K7RbPd4S4Se4 (P1)

K7RbPd4S4Se4 was built from Rb2PdSSe (Imm2) by rearranging the S and Se atoms into a pattern of space group Cm, then replacing 87.5% of the Rb by K in an ordered pattern.

Method
The geometry is from r2SCAN (VASP, 450 eV cutoff). Single-point runs followed with the hybrid HSE06 (VASP). Values from PBEsol (GPAW) follow a separate relaxation.

Computing times, on virtual CPUs of a shared Intel Xeon server
Method | k-points | One run
r2SCAN (VASP) | 3×3×3 | not given
r2SCAN (GPAW) | 3×3×3 | 24 min on 8 CPUs
PBEsol (GPAW) | 3×3×3 | 3.9 min on 8 CPUs
mBEEF (VASP) | 3×3×3 | not given
HSE06 (VASP) | 2×2×2 | not given
One run is the wall time to compute the 20-atom cell from scratch, at fixed geometry with those k-points, plus any analysis of its bands, orbitals and charges, which differs between methods.

The formation energy's elemental references include the S8 molecule.

Structure
The crystal is triclinic (P1). Its primitive cell in extended XYZ format, in Å:
20
Lattice="-3.7034 0.0049 7.3286 -5.5394 4.7939 -3.653 -5.542 -4.8028 -3.661" pbc="T T T"
S -5.569 0.019 -1.902
S -9.26 -0.064 -1.901
S -12.928 0.009 -1.907
S -1.799 0.021 2.283
Se -5.497 0.032 5.46
Se -9.244 -0.071 -5.103
Se -5.571 0.023 2.238
Se -9.274 0.008 2.222
K -5.527 2.921 -3.488
K -7.407 -1.873 0.083
K -11.099 -1.837 0.08
K -5.526 -2.922 -3.475
K -3.687 1.842 0.187
K -7.404 1.881 0.08
K -11.1 1.84 0.082
Rb -3.686 -1.855 0.182
Pd -11.106 -0.028 -3.446
Pd -3.625 0.021 3.824
Pd -7.433 0.02 3.887
Pd -7.408 -0.029 -3.431

Stability
At 0 K, the machine-learned potential MACE-MPA-0+D3(BJ) finds no imaginary vibration at the zone centre.

Properties
Property | Method and value
Band gap (eV) | r2SCAN gives 1.17, HSE06 gives 2.01, PBEsol gives 0.91
Formation energy (eV/atom) | r2SCAN gives −1.065, PBEsol gives −0.913
Volume per atom (Å³) | r2SCAN gives 25.98, PBEsol gives 25.19

In r2SCAN the gap is nearly direct in this ordered cell; the conduction edge is mainly Pd d.